Mg2CdZn3O6 (P3m1)

The starting structure is that of ZnO (P6_3mc), with 1/3 of the Zn replaced by Mg and 1/6 of the Zn replaced by Cd in one ordered arrangement.

Structure relaxed by PBE in the program VASP. Also run on that structure: the hybrid HSE06@PBE (GPAW). Relaxed separately: the machine-learned potential MACE-MPA-0.

Computing times, on virtual CPUs of a shared server
Method | k-points | One run
PBE (VASP) | 8×8×2 | not given
HSE06@PBE (GPAW) | 5×5×1 | 2.4 min on 4 CPUs
MACE-MPA-0 | n/a | under 1 s on 1 CPU
One run is the wall time to compute the 12-atom cell from scratch, at fixed geometry with those k-points, plus any analysis of its bands, orbitals and charges, which differs between methods.

Trigonal, P3m1 (No. 156), with a = 3.340 Å, c = 16.183 Å
O 1c (2/3, 1/3, 0.3044), 1b (1/3, 2/3, 0.1432), 1c (2/3, 1/3, 0.6241), 1b (1/3, 2/3, 0.4619), 1c (2/3, 1/3, 0.9429), 1b (1/3, 2/3, 0.7816)
Mg 1b (1/3, 2/3, 0.3387), 1b (1/3, 2/3, 0.6584)
Zn 1c (2/3, 1/3, 0.1807), 1c (2/3, 1/3, 0.5007), 1c (2/3, 1/3, 0.8202)
Cd 1b (1/3, 2/3, 0.0038)

Mg has 4 O at 1.99 to 2.01 Å; Zn has 4 O at 1.99 to 2.03 Å; Cd has 4 O at 2.17 to 2.26 Å.

At 0 K, MACE-MPA-0 finds no imaginary vibration in a supercell of 48 atoms.

Property | Method and value
Band gap (eV) | PBE gives 0.53, HSE06@PBE gives 1.92
Formation energy (eV/atom) | PBE gives −1.752, MACE-MPA-0 gives −1.879
Volume per atom (Å³) | PBE gives 13.03, MACE-MPA-0 gives 13.00
Bulk modulus (GPa) | MACE-MPA-0 gives 113
Harmonic-mean electron mass (m_e) | PBE gives 0.214
Harmonic-mean hole mass (m_e) | PBE gives 0.77

In PBE the gap is direct; the valence edge is mainly O p.